Relaxed structures: Ga3AlP3N

In Ga3AlP3N, every P atom was replaced by As, Sb or Bi. Each began in the structure of Ga3AlP3N, and the atoms and the lattice relaxed within its symmetry.

Ga3AlP3N (Pmm2), relaxed in OFR2 (VASP):
{"group": "Pmm2", "cell": {"a": 3.645, "b": 7.407, "c": 5.132}, "sites": [["Al", "1d", 0.5, 0.5, 0.5702], ["Ga", "1c", 0.5, 0, 0.473], ["Ga", "2g", 0, 0.2808, 0.9775], ["N", "1b", 0, 0.5, 0.7455], ["P", "1a", 0, 0, 0.7488], ["P", "2h", 0.5, 0.2707, 0.2538]]}

Ga3AlP3N (Pmm2), relaxed in HSEsol (our DFT code):
{"group": "Pmm2", "cell": {"a": 3.635, "b": 7.384, "c": 5.119}, "sites": [["Al", "1d", 0.5, 0.5, 0.572], ["Ga", "1c", 0.5, 0, 0.4722], ["Ga", "2g", 0, 0.2815, 0.9767], ["N", "1b", 0, 0.5, 0.7468], ["P", "1a", 0, 0, 0.7486], ["P", "2h", 0.5, 0.2713, 0.2535]]}

Ga3AlP3N (Pmm2), relaxed in HSE06 (our DFT code):
{"group": "Pmm2", "cell": {"a": 3.659, "b": 7.438, "c": 5.156}, "sites": [["Al", "1d", 0.5, 0.5, 0.5701], ["Ga", "1c", 0.5, 0, 0.4731], ["Ga", "2g", 0, 0.2816, 0.977], ["N", "1b", 0, 0.5, 0.7462], ["P", "1a", 0, 0, 0.749], ["P", "2h", 0.5, 0.2712, 0.2539]]}

Ga3AlAs3N (Pmm2), relaxed in OFR2 (VASP):
{"group": "Pmm2", "cell": {"a": 3.751, "b": 7.664, "c": 5.273}, "sites": [["Al", "1d", 0.5, 0.5, 0.5817], ["As", "1a", 0, 0, 0.7502], ["As", "2h", 0.5, 0.2741, 0.2549], ["Ga", "1c", 0.5, 0, 0.4679], ["Ga", "2g", 0, 0.2877, 0.9718], ["N", "1b", 0, 0.5, 0.7468]]}

Ga3AlAs3N (Pmm2), relaxed in HSE06 (our DFT code):
{"group": "Pmm2", "cell": {"a": 3.765, "b": 7.693, "c": 5.292}, "sites": [["Al", "1d", 0.5, 0.5, 0.5812], ["As", "1a", 0, 0, 0.75], ["As", "2h", 0.5, 0.2744, 0.2549], ["Ga", "1c", 0.5, 0, 0.4679], ["Ga", "2g", 0, 0.2885, 0.9717], ["N", "1b", 0, 0.5, 0.7477]]}

Ga3AlSb3N (Pmm2), relaxed in r2SCAN (our DFT code):
{"group": "Pmm2", "cell": {"a": 3.973, "b": 8.272, "c": 5.605}, "sites": [["Al", "1d", 0.5, 0.5, 0.607], ["Ga", "1c", 0.5, 0, 0.4549], ["Ga", "2g", 0, 0.3026, 0.9585], ["N", "1b", 0, 0.5, 0.7509], ["Sb", "1a", 0, 0, 0.7539], ["Sb", "2h", 0.5, 0.28, 0.2581]]}

Ga3AlSb3N (Pmm2), relaxed in PBEsol (our DFT code):
{"group": "Pmm2", "cell": {"a": 3.944, "b": 8.256, "c": 5.572}, "sites": [["Al", "1d", 0.5, 0.5, 0.6149], ["Ga", "1c", 0.5, 0, 0.4494], ["Ga", "2g", 0, 0.3025, 0.9562], ["N", "1b", 0, 0.5, 0.7488], ["Sb", "1a", 0, 0, 0.755], ["Sb", "2h", 0.5, 0.2826, 0.2598]]}

Ga3AlSb3N (Pmm2), relaxed in OFR2 (VASP):
{"group": "Pmm2", "cell": {"a": 3.951, "b": 8.234, "c": 5.579}, "sites": [["Al", "1d", 0.5, 0.5, 0.6092], ["Ga", "1c", 0.5, 0, 0.4539], ["Ga", "2g", 0, 0.3019, 0.9579], ["N", "1b", 0, 0.5, 0.7496], ["Sb", "1a", 0, 0, 0.7547], ["Sb", "2h", 0.5, 0.2805, 0.2584]]}

Ga3AlSb3N (Pmm2), relaxed in HSE06 (our DFT code):
{"group": "Pmm2", "cell": {"a": 3.975, "b": 8.263, "c": 5.597}, "sites": [["Al", "1d", 0.5, 0.5, 0.6075], ["Ga", "1c", 0.5, 0, 0.4545], ["Ga", "2g", 0, 0.303, 0.9582], ["N", "1b", 0, 0.5, 0.751], ["Sb", "1a", 0, 0, 0.7545], ["Sb", "2h", 0.5, 0.2805, 0.2581]]}

Ga3AlBi3N (Pmm2), unstable to distortion according to a learned potential, relaxed in r2SCAN (our DFT code):
{"group": "Pmm2", "cell": {"a": 3.342, "b": 9.386, "c": 6.136}, "sites": [["Al", "1d", 0.5, 0.5, 0.6092], ["Bi", "1a", 0, 0, 0.8212], ["Bi", "2h", 0.5, 0.2847, 0.2893], ["Ga", "1c", 0.5, 0, 0.4368], ["Ga", "2g", 0, 0.3058, 0.897], ["N", "1b", 0, 0.5, 0.7604]]}

Ga3AlBi3N (Pmm2), unstable to distortion according to a learned potential, relaxed in PBEsol (our DFT code):
{"group": "Pmm2", "cell": {"a": 3.302, "b": 9.518, "c": 5.931}, "sites": [["Al", "1d", 0.5, 0.5, 0.6039], ["Bi", "1a", 0, 0, 0.8455], ["Bi", "2h", 0.5, 0.2812, 0.292], ["Ga", "1c", 0.5, 0, 0.4375], ["Ga", "2g", 0, 0.3032, 0.8836], ["N", "1b", 0, 0.5, 0.7618]]}

Ga3AlBi3N (Pmm2), unstable to distortion according to a learned potential, relaxed in OFR2 (VASP):
{"group": "Pmm2", "cell": {"a": 3.311, "b": 9.377, "c": 6.029}, "sites": [["Al", "1d", 0.5, 0.5, 0.6042], ["Bi", "1a", 0, 0, 0.8294], ["Bi", "2h", 0.5, 0.2826, 0.2897], ["Ga", "1c", 0.5, 0, 0.4376], ["Ga", "2g", 0, 0.3044, 0.8937], ["N", "1b", 0, 0.5, 0.762]]}

Ga3AlBi3N (Pmm2), unstable to distortion according to a learned potential, relaxed in HSEsol (our DFT code):
{"group": "Pmm2", "cell": {"a": 3.174, "b": 9.548, "c": 6.093}, "sites": [["Al", "1d", 0.5, 0.5, 0.5999], ["Bi", "1a", 0, 0, 0.846], ["Bi", "2h", 0.5, 0.2828, 0.297], ["Ga", "1c", 0.5, 0, 0.4371], ["Ga", "2g", 0, 0.3047, 0.8799], ["N", "1b", 0, 0.5, 0.7631]]}

Ga3AlBi3N (Pmm2), unstable to distortion according to a learned potential, relaxed in HSE06 (our DFT code):
{"group": "Pmm2", "cell": {"a": 3.202, "b": 9.587, "c": 6.226}, "sites": [["Al", "1d", 0.5, 0.5, 0.6005], ["Bi", "1a", 0, 0, 0.8423], ["Bi", "2h", 0.5, 0.2846, 0.2971], ["Ga", "1c", 0.5, 0, 0.4377], ["Ga", "2g", 0, 0.3058, 0.8825], ["N", "1b", 0, 0.5, 0.7603]]}

Ga3AlAs3N (Pmm2), held on the lattice of Ga3AlP3N, relaxed in r2SCAN (our DFT code):
{"group": "Pmm2", "cell": {"a": 3.655, "b": 7.428, "c": 5.152}, "sites": [["Al", "1d", 0.5, 0.5, 0.588], ["As", "1a", 0, 0, 0.75], ["As", "2h", 0.5, 0.2769, 0.2557], ["Ga", "1c", 0.5, 0, 0.4638], ["Ga", "2g", 0, 0.286, 0.9714], ["N", "1b", 0, 0.5, 0.7439]]}

Ga3AlAs3N (Pmm2), held on the lattice of Ga3AlP3N, relaxed in PBEsol (our DFT code):
{"group": "Pmm2", "cell": {"a": 3.649, "b": 7.414, "c": 5.138}, "sites": [["Al", "1d", 0.5, 0.5, 0.5939], ["As", "1a", 0, 0, 0.7498], ["As", "2h", 0.5, 0.2791, 0.2565], ["Ga", "1c", 0.5, 0, 0.4598], ["Ga", "2g", 0, 0.2862, 0.9702], ["N", "1b", 0, 0.5, 0.7433]]}

Ga3AlAs3N (Pmm2), held on the lattice of Ga3AlP3N, relaxed in OFR2 (VASP):
{"group": "Pmm2", "cell": {"a": 3.645, "b": 7.407, "c": 5.133}, "sites": [["Al", "1d", 0.5, 0.5, 0.5892], ["As", "1a", 0, 0, 0.7507], ["As", "2h", 0.5, 0.2773, 0.256], ["Ga", "1c", 0.5, 0, 0.4632], ["Ga", "2g", 0, 0.2858, 0.9709], ["N", "1b", 0, 0.5, 0.7432]]}

Ga3AlAs3N (Pmm2), held on the lattice of Ga3AlP3N, relaxed in HSE06 (our DFT code):
{"group": "Pmm2", "cell": {"a": 3.659, "b": 7.438, "c": 5.156}, "sites": [["Al", "1d", 0.5, 0.5, 0.5887], ["As", "1a", 0, 0, 0.7504], ["As", "2h", 0.5, 0.2775, 0.256], ["Ga", "1c", 0.5, 0, 0.4633], ["Ga", "2g", 0, 0.2867, 0.9708], ["N", "1b", 0, 0.5, 0.744]]}
